Computed properties of Nb2ZrTiN4 (P3m1)

This crystal was derived from Hf2ZrTiN4 (P3m1; itself made from HfN by substitution) by replacing Hf by Nb.

Our DFT code relaxed the cell in r2SCAN, with our DFT code's soft PAW datasets, plane waves to 500 eV, Gaussian smearing of 0.1 eV. A copy was also relaxed with PBEsol (our DFT code).

Computing times, on virtual CPUs of a shared Intel Xeon server
Method | k-points | One run
r2SCAN (our DFT code) | 15×15×4 | 2 min on 1 CPU
PBEsol (our DFT code) | 15×15×4 | 62 s on 1 CPU
SCAN (VASP) | 15×15×4 | not given
HSE06 (our DFT code) | 12×12×3 | 1.8 min on 4 CPUs
HSEsol (our DFT code) | 12×12×3 | 1.8 min on 4 CPUs
One run is the wall time to compute the 8-atom cell from scratch, at fixed geometry with those k-points, plus any analysis of its bands, orbitals and charges, which differs between methods.

The resistivity is only the part that phonons cause in a perfect, ordered crystal, by the Boltzmann equation with harmonic phonons and no thermal expansion. In tests, half of 74 compounds measured 1.1 to 2 times r2SCAN's value, or 1.2 to 2.1 times PBEsol's, in part from their defects. A quarter measured more, carbides often several times as much, and a few about a third less than was computed. The mean over directions is the inverse of the mean conductivity, and is near a polycrystal's value.

The crystal is trigonal, P3m1 (No. 156), with a = 3.014 Å, c = 10.887 Å. Its sites are N 1b (1/3, 2/3, 0.0032), 1b (1/3, 2/3, 0.2532), 1b (1/3, 2/3, 0.5036), 1b (1/3, 2/3, 0.7389); Ti 1c (2/3, 1/3, 0.6275); Zr 1a (0, 0, 0.8672); Nb 1a (0, 0, 0.3811), 1c (2/3, 1/3, 0.1254).

Method | Formation energy (eV/atom) | Volume per atom (Å³) | Resistivity from phonons at 300 K (mean over directions), in μΩ cm | Bulk modulus (GPa)
r2SCAN | −1.559 | 10.70 | 67.0 | n/a
PBEsol | −1.563 | 10.48 | 51.1 | 305

It has no band gap in r2SCAN, and the states at the Fermi level are mainly Ti d and Nb d. It has none in HSE06 or HSEsol either.

At 0 K, r2SCAN finds no imaginary vibration in a supercell of 400 atoms.